Computed properties of RuPtNiSi6 (P3m1)

RuPtNiSi6 was modelled from RuCoNiSi6 (P3m1; itself made from NiSi2 by substitution) by replacing Co by Pt.

We optimised the atoms and lattice with plane-wave LDA in Quantum ESPRESSO, keeping the symmetry. For comparison we relaxed it with the machine-learned potential PET-OMat-S, r2SCAN+rVV10 (VASP) and PW91 (GPAW).

Computing times, on virtual CPUs of a shared server
Method | k-points | One run
LDA (Quantum ESPRESSO) | 9×9×3 | 1.8 min on 4 CPUs
PW91 (GPAW) | 9×9×3 | not given
r2SCAN+rVV10 (VASP) | 9×9×3 | not given
PET-OMat-S | n/a | under 1 s on 1 CPU
One run is the wall time to compute the 9-atom cell from scratch, at fixed geometry with those k-points, plus any analysis of its bands, orbitals and charges, which differs between methods.

The density of states is a broadened average over interpolated bands, and can be 20% or more from the value at the Fermi level itself. The properties listed below are for a state with no moment on Ni.

The crystal is trigonal (P3m1). Its primitive cell in extended XYZ format, in Å:
9
Lattice="-1.9464 3.3713 0 -1.9464 -3.3713 0 0 0 9.8225" pbc="T T T"
Si -1.946 1.124 8.844
Si 0 0 7.248
Si -1.946 -1.124 5.743
Si -1.946 1.124 4.209
Si 0 0 2.492
Si -1.946 -1.124 0.942
Pt 0 0 9.739
Ni -1.946 1.124 6.56
Ru -1.946 -1.124 3.336

At 0 K, PET-OMat-S finds no imaginary vibration in a supercell of 36 atoms.

Property | Method and value
Formation energy (eV/atom) | LDA gives −0.446, PET-OMat-S gives −0.376, r2SCAN+rVV10 gives −0.369, PW91 gives −0.331
Volume per atom (Å³) | LDA gives 14.32, PET-OMat-S gives 14.97, r2SCAN+rVV10 gives 14.58, PW91 gives 15.11
Bulk modulus (GPa) | PET-OMat-S gives 147
Density of states at E_F (states/eV per atom) | LDA gives 0.26, r2SCAN+rVV10 gives 0.24, PW91 gives 0.27

It has no band gap in LDA.